Relaxed structures: InGaAlAs3

Films of InGaAlAs3 with (100) faces were cut to different thicknesses. Each has the bulk's composition, and bare surfaces. Indices refer to the conventional cell of the ordered crystal (Imm2). On the tetragonal axes of the simpler crystal in which Al and Ga aren't told apart, (100) is of the type {100}. The in-plane lattice was held at the bulk's, and all atoms relaxed.

The (100) surface of InGaAlAs3 (Imm2), 4.2 Å film, relaxed in PBE (GPAW):
12
Lattice="4.1661 0 0 0 17.6774 0 0 0 15.0802" pbc="T T F"
As 0 16.121 6.167
As 0 4.06 6.251
As 0 10.087 6.314
Al 2.083 3.109 7.219
In 2.083 14.96 7.24
Ga 2.083 9.115 7.301
Ga 0 0.276 7.779
In 0 6.121 7.84
Al 0 11.947 7.861
As 2.083 1.248 8.766
As 2.083 12.899 8.829
As 2.083 7.283 8.913

The (100) surface of InGaAlAs3 (Imm2), 6.2 Å film, relaxed in PBE (GPAW):
18
Lattice="4.1661 0 0 0 17.6774 0 0 0 17.1604" pbc="T T F"
As 0 4.255 6.192
As 0 10.344 6.327
As 0 16.423 6.262
In 2.083 14.957 6.836
Al 2.083 3.1 6.892
Ga 2.083 9.119 6.939
As 2.083 1.284 8.58
In 0 5.556 8.58
As 2.083 7.236 8.58
Al 0 11.486 8.58
As 2.083 12.925 8.58
Ga 0 17.473 8.58
Ga 2.083 9.119 10.222
Al 2.083 3.1 10.268
In 2.083 14.957 10.325
As 0 10.344 10.833
As 0 16.423 10.898
As 0 4.255 10.969

The (100) surface of InGaAlAs3 (Imm2), 8.3 Å film, relaxed in PBE (GPAW):
24
Lattice="4.1661 0 0 0 17.6774 0 0 0 19.2406" pbc="T T F"
As 0 4.213 6.189
As 0 10.297 6.267
As 0 16.493 6.261
Al 2.083 3.139 7.021
Ga 2.083 9.151 7.019
In 2.083 15.079 6.966
In 0 5.676 8.432
Al 0 11.584 8.397
As 2.083 12.982 8.549
Ga 0 17.612 8.499
As 2.083 1.37 8.725
As 2.083 7.307 8.657
As 0 10.209 10.516
As 0 16.146 10.584
As 0 4.143 10.691
Ga 2.083 8.774 10.741
Al 2.083 2.746 10.843
In 2.083 14.515 10.809
Ga 0 0.312 12.222
Al 0 11.977 12.22
In 0 6.241 12.274
As 2.083 1.458 12.973
As 2.083 7.654 12.98
As 2.083 13.052 13.052
